Crystal record: ScSiGeNbO8 (I-4m2)

This crystal was built from LaSi2NbO8 (I-4m2; itself made from HfSiO4 by substitution) by replacing 50% of the Si by Ge in an ordered pattern, then replacing La by Sc.

How was it computed?
The geometry is from LDA (420 eV cutoff) under symmetry constraints. Single-point runs followed with the hybrid HSE06+D3(BJ). Values from the machine-learned potential SevenNet-l3i5 follow a separate relaxation.

Computing times, on virtual CPUs of a shared Intel Xeon (Granite Rapids) server
Method | k-points | One run
LDA | 6×6×6 | 68 s on 1 CPU
r2SCAN | 6×6×6 | 30 s on 1 CPU
HSE06+D3(BJ) | 3×3×3 | 59 s on 1 CPU
SevenNet-l3i5 | n/a | under 1 s on 1 CPU
One run is the wall time to compute the 12-atom cell from scratch, at fixed geometry with those k-points, plus any analysis of its bands, orbitals and charges, which differs between methods.

Where are the atoms?
{"space_group": "I-4m2 (No. 119)", "abc_angstrom": [6.486, 6.486, 5.995], "angles": [90, 90, 90], "sites": [["O", "8i", 0, 0.181, 0.3129], ["O", "8i", 0.3026, 0, 0.0577], ["Ge", "2d", 0.5, 0, 0.25], ["Si", "2b", 0, 0, 0.5], ["Nb", "2a", 0, 0, 0], ["Sc", "2c", 0, 0.5, 0.25]]}

Sc has 8 O at 2.10 to 2.25 Å; Nb has 8 O at 1.99 to 2.21 Å; Si has 4 O at 1.62 Å.

What does the calculation predict?
Property | Method and value
Band gap (eV) | LDA gives 3.23, HSE06+D3(BJ) gives 4.87
Formation energy (eV/atom) | LDA gives −2.953, SevenNet-l3i5 gives −2.538
Volume per atom (Å³) | LDA gives 10.51, SevenNet-l3i5 gives 11.19
Bulk modulus (GPa) | LDA gives 230, SevenNet-l3i5 gives 209
Harmonic-mean electron mass (m_e) | LDA gives 2.095
Harmonic-mean hole mass (m_e) | LDA gives 3.12

In LDA the gap is indirect; the valence edge is mainly O p; the conduction edge is mainly Nb d.

What is known of its stability?
At 0 K, LDA finds no imaginary vibration at the zone centre.